Relaxed structures: Hf6ZrTaN8

Biaxial strain was applied to Hf6ZrTaN8 in the (100) plane. Positive strain is tensile. Indices refer to the conventional cell of the ordered crystal (Fmm2). The atoms and the rest of the lattice relaxed, so that the only stress is the imposed one.

Hf6ZrTaN8 (Fmm2), +1% biaxial strain in the (100) plane, relaxed in PBEsol (VASP):
{"group": "Fmm2", "cell": {"a": 6.179, "b": 10.89, "c": 10.867}, "sites": [["Hf", "8b", 0.25, 0.25, 0.2081], ["Hf", "8c", 0, 0.2486, 0.4581], ["Hf", "8d", 0.2487, 0, 0.0422], ["N", "8c", 0, 0.1236, 0.6274], ["N", "8c", 0, 0.1262, 0.1229], ["N", "16e", 0.2435, 0.1246, 0.8749], ["Ta", "4a", 0, 0, 0.7923], ["Zr", "4a", 0, 0, 0.2911]]}

Hf6ZrTaN8 (Fmm2), +2% biaxial strain in the (100) plane, relaxed in PBEsol (VASP):
{"group": "Fmm2", "cell": {"a": 6.148, "b": 10.997, "c": 10.975}, "sites": [["Hf", "8b", 0.25, 0.25, 0.2923], ["Hf", "8c", 0, 0.2487, 0.5422], ["Hf", "8d", 0.2488, 0, 0.9575], ["N", "8c", 0, 0.1236, 0.3725], ["N", "8c", 0, 0.1262, 0.8772], ["N", "16e", 0.2436, 0.1246, 0.1251], ["Ta", "4a", 0, 0, 0.2072], ["Zr", "4a", 0, 0, 0.7087]]}

Hf6ZrTaN8 (Fmm2), +3% biaxial strain in the (100) plane, relaxed in PBEsol (VASP):
{"group": "Fmm2", "cell": {"a": 6.119, "b": 11.105, "c": 11.082}, "sites": [["Hf", "8b", 0.25, 0.25, 0.2928], ["Hf", "8c", 0, 0.2489, 0.5428], ["Hf", "8d", 0.249, 0, 0.9569], ["N", "8c", 0, 0.1236, 0.3725], ["N", "8c", 0, 0.1263, 0.8773], ["N", "16e", 0.2437, 0.1246, 0.1251], ["Ta", "4a", 0, 0, 0.2065], ["Zr", "4a", 0, 0, 0.7083]]}

Hf6ZrTaN8 (Fmm2), +3% biaxial strain in the (100) plane, other dimensions held, relaxed in PBEsol (VASP):
{"group": "Fmm2", "cell": {"a": 6.212, "b": 11.105, "c": 11.082}, "sites": [["Hf", "8b", 0.25, 0.25, 0.2927], ["Hf", "8c", 0, 0.249, 0.5427], ["Hf", "8d", 0.2489, 0, 0.9571], ["N", "8c", 0, 0.1236, 0.3724], ["N", "8c", 0, 0.1262, 0.8773], ["N", "16e", 0.2434, 0.1246, 0.1251], ["Ta", "4a", 0, 0, 0.2067], ["Zr", "4a", 0, 0, 0.7083]]}
